AgSbS2 (R-3)

This crystal was built from AgAsS2 (R-3) by replacing As by Sb.

Structure relaxed by PBEsol in the program VASP. Also run on that structure: the hybrid HSE06@PBE (GPAW). Relaxed separately: the machine-learned potential PET-MAD-S 1.6.

Computing times, on virtual CPUs of a shared server
Method | k-points | One run
PBEsol (VASP) | 3×3×3 | not given
mBJ (VASP) | 3×3×3 | not given
HSE06@PBE (GPAW) | 2×2×2 | 4.4 min on 8 CPUs
PET-MAD-S 1.6 | n/a | under 1 s on 1 CPU
One run is the wall time to compute the 24-atom cell from scratch, at fixed geometry with those k-points, plus any analysis of its bands, orbitals and charges, which differs between methods.

The HSE06@PBE k-mesh misses a band edge, which was reached by a step of 0.19 eV along the PBEsol bands. The formation energy's elemental references include the S8 molecule. In PBEsol, the conduction edge lies off the points of symmetry and was only roughly located, which at times puts the electron mass 10% or more off.

data_AgSbS2
_symmetry_space_group_name_H-M 'R-3'
_symmetry_Int_Tables_number 148
_cell_length_a 14.15
_cell_length_b 14.15
_cell_length_c 9.018
_cell_angle_alpha 90
_cell_angle_beta 90
_cell_angle_gamma 120
loop_
_atom_site_label
_atom_site_fract_x
_atom_site_fract_y
_atom_site_fract_z
S1 0.1688 0.1227 0.1842
S2 0.0884 0.3205 0.1605
Sb1 0.0499 0.1703 0.3311
Ag1 0.2412 0.3236 0.0018

Ag has 6 S at 2.56 to 3.03 Å; Sb has 5 S at 2.45 to 3.18 Å.

Property | Method and value
Band gap (eV) | PBEsol gives 0.33, HSE06@PBE gives 1.13
Formation energy (eV/atom) | PBEsol gives −0.179, PET-MAD-S 1.6 gives −0.259
Volume per atom (Å³) | PBEsol gives 21.72, PET-MAD-S 1.6 gives 23.49
Bulk modulus (GPa) | PET-MAD-S 1.6 gives 28
Harmonic-mean electron mass (m_e) | PBEsol gives 0.424

In PBEsol the gap is indirect; the valence edge is mainly S p and Ag d; the conduction edge is mainly S p and Sb p.

A sample of this composition has been made, with a cell that fits Fm-3m (Razmara et al., 2011).

At 0 K, PET-MAD-S 1.6 finds no imaginary vibration at the zone centre.